Relaxed structures: Ba2InVO6

In Ba2InVO6, every Ba atom was replaced by Ca, Sr or Pb. Each began in the structure of Ba2InVO6, and the atoms and the lattice relaxed within its symmetry.

Ca2InVO6 (P4/mmm), unstable to distortion according to a learned potential, relaxed in PBEsol (VASP):
{"group": "P4/mmm", "cell": {"a": 3.956, "c": 7.842}, "sites": [["Ca", "2g", 0, 0, 0.2555], ["In", "1d", 0.5, 0.5, 0.5], ["O", "2e", 0, 0.5, 0.5], ["O", "2f", 0, 0.5, 0], ["O", "2h", 0.5, 0.5, 0.2256], ["V", "1c", 0.5, 0.5, 0]]}

Sr2InVO6 (P4/mmm), unstable to distortion according to a learned potential, relaxed in r2SCAN (VASP):
{"group": "P4/mmm", "cell": {"a": 4.014, "c": 7.989}, "sites": [["In", "1d", 0.5, 0.5, 0.5], ["O", "2e", 0, 0.5, 0.5], ["O", "2f", 0, 0.5, 0], ["O", "2h", 0.5, 0.5, 0.2226], ["Sr", "2g", 0, 0, 0.2531], ["V", "1c", 0.5, 0.5, 0]]}

Sr2InVO6 (P4/mmm), unstable to distortion according to a learned potential, relaxed in PBEsol (VASP):
{"group": "P4/mmm", "cell": {"a": 3.998, "c": 7.962}, "sites": [["In", "1d", 0.5, 0.5, 0.5], ["O", "2e", 0, 0.5, 0.5], ["O", "2f", 0, 0.5, 0], ["O", "2h", 0.5, 0.5, 0.2232], ["Sr", "2g", 0, 0, 0.252], ["V", "1c", 0.5, 0.5, 0]]}

Pb2InVO6 (P4/mmm), unstable to distortion according to a learned potential, relaxed in r2SCAN (VASP):
{"group": "P4/mmm", "cell": {"a": 4.044, "c": 7.99}, "sites": [["In", "1d", 0.5, 0.5, 0.5], ["O", "2e", 0, 0.5, 0.5], ["O", "2f", 0, 0.5, 0], ["O", "2h", 0.5, 0.5, 0.2226], ["Pb", "2g", 0, 0, 0.2576], ["V", "1c", 0.5, 0.5, 0]]}

Pb2InVO6 (P4/mmm), unstable to distortion according to a learned potential, relaxed in PBEsol (VASP):
{"group": "P4/mmm", "cell": {"a": 4.028, "c": 7.957}, "sites": [["In", "1d", 0.5, 0.5, 0.5], ["O", "2e", 0, 0.5, 0.5], ["O", "2f", 0, 0.5, 0], ["O", "2h", 0.5, 0.5, 0.2234], ["Pb", "2g", 0, 0, 0.2564], ["V", "1c", 0.5, 0.5, 0]]}

Sr2InVO6 (P4/mmm), held on the lattice of Ba2InVO6, relaxed in r2SCAN (VASP):
{"group": "P4/mmm", "cell": {"a": 4.082, "c": 8.206}, "sites": [["In", "1d", 0.5, 0.5, 0.5], ["O", "2e", 0, 0.5, 0.5], ["O", "2f", 0, 0.5, 0], ["O", "2h", 0.5, 0.5, 0.2186], ["Sr", "2g", 0, 0, 0.253], ["V", "1c", 0.5, 0.5, 0]]}

Sr2InVO6 (P4/mmm), held on the lattice of Ba2InVO6, relaxed in PBEsol (VASP):
{"group": "P4/mmm", "cell": {"a": 4.058, "c": 8.152}, "sites": [["In", "1d", 0.5, 0.5, 0.5], ["O", "2e", 0, 0.5, 0.5], ["O", "2f", 0, 0.5, 0], ["O", "2h", 0.5, 0.5, 0.2199], ["Sr", "2g", 0, 0, 0.252], ["V", "1c", 0.5, 0.5, 0]]}
